Crystal record: Hg3Al3S3I2Br (P31m)

Hg3Al3S3I2Br was modelled from HgAlSCl (Cm) by replacing Cl by Br, then replacing 66.7% of the Br by I in an ordered pattern.

PBEsol: plane-wave DFT (our DFT code), gave the structure
HSE06: hybrid DFT (VASP), at the PBEsol geometry
PET-OMat-S+D3(BJ): machine-learned potential, relaxed for itself

Computing times, on virtual CPUs of a shared AMD EPYC server
Method | k-points | One run
PBEsol (our DFT code) | 4×4×3 | 30 s on 1 CPU
r2SCAN (our DFT code) | 4×4×3 | 26 s on 1 CPU
HSE06 (VASP) | 3×3×2 | not given
PET-OMat-S+D3(BJ) | n/a | under 1 s on 1 CPU
One run is the wall time to compute the 12-atom cell from scratch, at fixed geometry with those k-points, plus any analysis of its bands, orbitals and charges, which differs between methods.

Spin-orbit coupling is left out of the properties listed below, though the crystal holds Hg and I. The formation energy's elemental references include the Br2 molecule, the I2 molecule and the S8 molecule.

data_Hg3Al3S3I2Br
_symmetry_space_group_name_H-M 'P31m'
_symmetry_Int_Tables_number 157
_cell_length_a 6.386
_cell_length_b 6.386
_cell_length_c 9.525
_cell_angle_alpha 90
_cell_angle_beta 90
_cell_angle_gamma 120
loop_
_atom_site_label
_atom_site_fract_x
_atom_site_fract_y
_atom_site_fract_z
Al1 0.3333 0.6667 0.429
Al2 0 0 0.4189
S1 0 0.6634 0.3246
I1 0.3333 0.6667 0.6875
Br1 0 0 0.6535
Hg1 0 0.3015 0.9909

At 0 K, PBEsol finds a vibration that is very soft or unstable, though local-orbital optB88-vdW in the program CP2K finds no imaginary vibration at the zone centre. Its PBEsol energy of mixing from HgAlSBr and HgAlSI in the P3m1 structure is −5 meV/atom.

Band gap (eV): PBEsol gives 1.05, HSE06 gives 1.82
Formation energy (eV/atom): PBEsol gives −0.664, PET-OMat-S+D3(BJ) gives −0.759
Volume per atom (Å³): PBEsol gives 28.03, PET-OMat-S+D3(BJ) gives 28.56
Bulk modulus (GPa): PBEsol gives 19, PET-OMat-S+D3(BJ) gives 19

In PBEsol the gap is direct in this ordered cell; the valence edge is mainly I p and Hg s; the conduction edge is mainly Al s and S s.